Relaxed structures: GaNb4Se8

Films of GaNb4Se8 with (001) faces were cut to different thicknesses. Each has the bulk's composition, and bare surfaces. The in-plane lattice was held at the bulk's, and all atoms relaxed.

GaNb4Se8 (F-43m), relaxed in PBEsol (GPAW):
{"group": "F-43m", "cell": {"a": 10.361}, "sites": [["Ga", "4c", 0.25, 0.25, 0.25], ["Nb", "16e", 0.147, 0.147, 0.853], ["Se", "16e", 0.1141, 0.1141, 0.6141], ["Se", "16e", 0.1142, 0.1142, 0.1142]]}

The (001) surface of GaNb4Se8 (F-43m), 5.2 Å film, relaxed in PBEsol (GPAW):
13
Lattice="7.3265 0 0 0 7.3265 0 0 0 15.8195" pbc="T T F"
Se 1.765 3.663 6.224
Se 5.561 3.663 6.224
Se 1.653 0 6.486
Se 5.673 0 6.486
Nb 0 1.998 7.057
Nb 0 5.328 7.057
Ga 3.663 0 7.91
Nb 1.665 3.663 8.763
Nb 5.661 3.663 8.763
Se 3.663 2.01 9.333
Se 3.663 5.317 9.333
Se 0 1.898 9.596
Se 0 5.429 9.596

The (001) surface of GaNb4Se8 (F-43m), 10.4 Å film, relaxed in PBEsol (GPAW):
26
Lattice="7.3265 0 0 0 7.3265 0 0 0 21.0003" pbc="T T F"
Se 1.65 0 6.409
Se 5.676 0 6.409
Se 1.868 3.663 6.49
Se 5.458 3.663 6.49
Nb 0 2.013 7.032
Nb 0 5.313 7.032
Ga 3.663 0 7.839
Nb 1.459 3.663 9.025
Nb 5.868 3.663 9.025
Se 3.663 2.001 9.284
Se 3.663 5.326 9.284
Se 0 1.638 9.437
Se 0 5.688 9.437
Se 1.638 0 11.564
Se 5.688 0 11.564
Se 2.001 3.663 11.716
Se 5.326 3.663 11.716
Nb 3.663 1.459 11.975
Nb 3.663 5.868 11.975
Ga 0 3.663 13.161
Nb 2.013 0 13.969
Nb 5.313 0 13.969
Se 3.663 1.868 14.51
Se 3.663 5.458 14.51
Se 0 1.65 14.591
Se 0 5.676 14.591

The (001) surface of GaNb4Se8 (F-43m), 15.5 Å film, relaxed in PBEsol (GPAW):
39
Lattice="7.3265 0 0 0 7.3265 0 0 0 26.1811" pbc="T T F"
Se 1.661 0 6.404
Se 5.665 0 6.404
Se 1.847 3.663 6.462
Se 5.479 3.663 6.462
Nb 0 1.997 7.031
Nb 0 5.329 7.031
Ga 3.663 0 7.847
Nb 1.447 3.663 8.999
Nb 5.879 3.663 8.999
Se 3.663 2.003 9.286
Se 3.663 5.323 9.286
Se 0 1.627 9.441
Se 0 5.7 9.441
Se 1.675 0 11.695
Se 5.652 0 11.695
Se 1.991 3.663 11.684
Se 5.335 3.663 11.684
Nb 3.663 1.508 12.006
Nb 3.663 5.818 12.006
Ga 0 3.663 13.091
Nb 2.155 0 14.175
Nb 5.171 0 14.175
Se 0 1.672 14.497
Se 3.663 1.988 14.486
Se 3.663 5.338 14.486
Se 0 5.655 14.497
Se 2.036 3.663 16.74
Se 5.29 3.663 16.74
Se 1.66 0 16.895
Se 5.667 0 16.895
Nb 0 2.216 17.182
Nb 0 5.111 17.182
Ga 3.663 0 18.334
Nb 1.666 3.663 19.15
Nb 5.661 3.663 19.15
Se 0 1.816 19.719
Se 0 5.511 19.719
Se 3.663 2.002 19.777
Se 3.663 5.324 19.777
